Computed properties of MnFe3Ge4 (R3)

MnFe3Ge4 was modelled from MnFe3Si4 (R3) by replacing Si by Ge.

The geometry is from PBEsol (VASP, 500 eV cutoff) under symmetry constraints. Single-point runs followed with r2SCAN (VASP). Values from the machine-learned potential PET-OMat-S follow a separate relaxation.

Computing times, on virtual CPUs of a shared Intel Xeon server
Method | k-points | One run
PBEsol (VASP) | 8×8×8 | not given
r2SCAN (VASP) | 8×8×8 | not given
PET-OMat-S | n/a | under 1 s on 1 CPU
PBEsol+DMFT (w2dynamics) | 8×8×8 | 8.2 min on 8 CPUs
One run is the wall time to compute the 8-atom cell from scratch, at fixed geometry with those k-points, plus any analysis of its bands, orbitals and charges, which differs between methods. DMFT's k-points and times are for primitive cells, which can have fewer atoms, and one run covers its bands and all the iterations of its loop.

The formation energy's elemental references include antiferromagnetic fcc Mn. The density of states is a broadened average over interpolated bands, and can be 20% or more from the value at the Fermi level itself. The spins were started parallel, and another order may lie lower.

Trigonal, R3 (No. 146, hexagonal axes), with a = 6.524 Å, c = 8.032 Å
Ge 3a (0, 0, 0.703), 9b (0.2698, 0.0406, 0.251)
Mn 3a (0, 0, 0.000)
Fe 9b (0.0728, 0.6515, 0.151)

Property | PBEsol | PET-OMat-S | r2SCAN
Formation energy (eV/atom) | −0.198 | −0.102 | n/a
Spin moment per atom (μB) | 0.63 | n/a | 0.89
Volume per atom (Å³) | 12.34 | 12.97 | n/a
Bulk modulus (GPa) | n/a | 124 | n/a
Density of states at E_F (states/eV per atom) | 0.80 | n/a | 0.65

It has no band gap in PBEsol, and the states at the Fermi level are mainly Fe d and Mn d. Dynamical mean-field theory (PBEsol+DMFT in w2dynamics; U = 6.6 eV and J = 0.82 eV on Fe d; U = 6 eV and J = 0.76 eV on Mn d) describes the paramagnet at 600 K. Such results depend on U and J. The paramagnet is a metal whose quasiparticles are damped, so its mass enhancement is rough. It has a mass enhancement of 2.1 and unscreened d moments of up to 1.4 μB.

At 0 K, PET-OMat-S finds no imaginary vibration in a supercell of 64 atoms.